Relaxed structures: Ge3Si2C

In Ge3Si2C, a fraction x of the Ge atoms was replaced by Sn. Every composition used one cell of 6 atoms with 3 of these sites, and the atoms and the lattice relaxed.

SnGe2Si2C (Cm), relaxed in r2SCAN (VASP):
{"group": "Cm", "cell": {"a": 12.682, "b": 3.685, "c": 5.391, "beta": 114.87}, "sites": [["C", "2a", 0.0107, 0, 0.5331], ["Ge", "2a", 0.1433, 0, 0.4214], ["Ge", "2a", 0.339, 0, 0.7966], ["Si", "2a", 0.0067, 0.5, 0.7036], ["Si", "2a", 0.1496, 0.5, 0.155], ["Sn", "2a", 0.3507, 0.5, 0.1403]]}

SnGe2Si2C (Cm), relaxed in PBEsol (GPAW):
{"group": "Cm", "cell": {"a": 12.717, "b": 3.633, "c": 5.411, "beta": 114.91}, "sites": [["C", "2a", 0.0106, 0, 0.5342], ["Ge", "2a", 0.1428, 0, 0.4233], ["Ge", "2a", 0.3396, 0, 0.7939], ["Si", "2a", 0.0075, 0.5, 0.6999], ["Si", "2a", 0.1486, 0.5, 0.1513], ["Sn", "2a", 0.3509, 0.5, 0.1474]]}

Sn2GeSi2C (Cm), relaxed in PBEsol (GPAW):
{"group": "Cm", "cell": {"a": 13.064, "b": 3.739, "c": 5.546, "beta": 114.92}, "sites": [["C", "2a", 0.0008, 0, 0.466], ["Ge", "2a", 0.3489, 0, 0.8781], ["Si", "2a", 0.0029, 0.5, 0.3104], ["Si", "2a", 0.1507, 0.5, 0.1771], ["Sn", "2a", 0.1452, 0, 0.8617], ["Sn", "2a", 0.3515, 0.5, 0.5567]]}

Sn3Si2C (Cm), unstable to distortion according to a learned potential, relaxed in PBEsol (GPAW):
{"group": "Cm", "cell": {"a": 15.036, "b": 3.098, "c": 5.795, "beta": 111.2}, "sites": [["C", "2a", 0.007, 0, 0.5237], ["Si", "2a", 0.0098, 0.5, 0.7063], ["Si", "2a", 0.1518, 0.5, 0.0592], ["Sn", "2a", 0.1378, 0, 0.4372], ["Sn", "2a", 0.3423, 0, 0.7738], ["Sn", "2a", 0.3513, 0.5, 0.2498]]}
